Computed properties of SrMgZn2Ga (Imm2)

The starting structure is a calculated one from the Alexandria database (agm005004369).

The geometry is from r2SCAN (our DFT code, 500 eV cutoff) under symmetry constraints. Values from PBEsol (our DFT code) follow a separate relaxation.

Computing times, on virtual CPUs of a shared AMD EPYC server
Method | k-points | One run
r2SCAN (our DFT code) | 9×9×9 | 92 s on 1 CPU
PBEsol (our DFT code) | 9×9×9 | 60 s on 1 CPU
r2SCAN+SOC (our DFT code) | 9×9×9 | 1.8 min on 2 CPUs
HSE06 (our DFT code) | 7×7×7 | 58 s on 4 CPUs
HISS (our DFT code) | 7×7×7 | 63 s on 4 CPUs
One run is the wall time to compute the 5-atom cell from scratch, at fixed geometry with those k-points, plus any analysis of its bands, orbitals and charges, which differs between methods.

The plasma energy is the unscreened one, from the bands' slopes on the Fermi surface, which was sampled on a fine grid of its own, and not on the k-mesh. It is not the plasmon's energy, which is shifted by transitions between bands. Among metals that have been measured, Drude fits to optical data mostly come within 10% of such values for simple and noble metals. They are up to about 40% lower for transition metals and their compounds, and lower still for strongly correlated ones. The mean over directions is a root mean square. The resistivity is only the part that phonons cause in a perfect, ordered crystal, by the Boltzmann equation with harmonic phonons and no thermal expansion. In tests, half of 74 compounds measured 1.1 to 2 times r2SCAN's value, or 1.2 to 2.1 times PBEsol's, in part from their defects. A quarter measured more, carbides often several times as much, and a few about a third less than was computed. The mean over directions is the inverse of the mean conductivity, and is near a polycrystal's value.

Property | r2SCAN | PBEsol
Formation energy (eV/atom) | −0.290 | −0.255
Volume per atom (Å³) | 21.88 | 21.32
Resistivity from phonons at 300 K (mean over directions), in μΩ cm | 19.5 | 17.2
Drude plasma energy (mean over directions), in eV | 5.60 | 5.79

It has no band gap in r2SCAN, and the states at the Fermi level are mainly Ga p and Zn p. It has none in HSE06 or HISS either. SOGGA11 in the program VASP disagrees on the volume per atom, giving 24.16 Å³. Local-orbital PBEsol in the program CP2K has no result, as it failed a test of convergence.

At 0 K, r2SCAN finds no imaginary vibration in a supercell of 135 atoms.

Orthorhombic, Imm2 (No. 44), with a = 4.380 Å, b = 4.456 Å, c = 11.211 Å
Mg 2b (1/2, 0, 0.2493)
Zn 2a (0, 0, 0.3890), 2b (0, 1/2, 0.2498)
Ga 2a (0, 0, 0.6148)
Sr 2a (0, 0, 0.0011)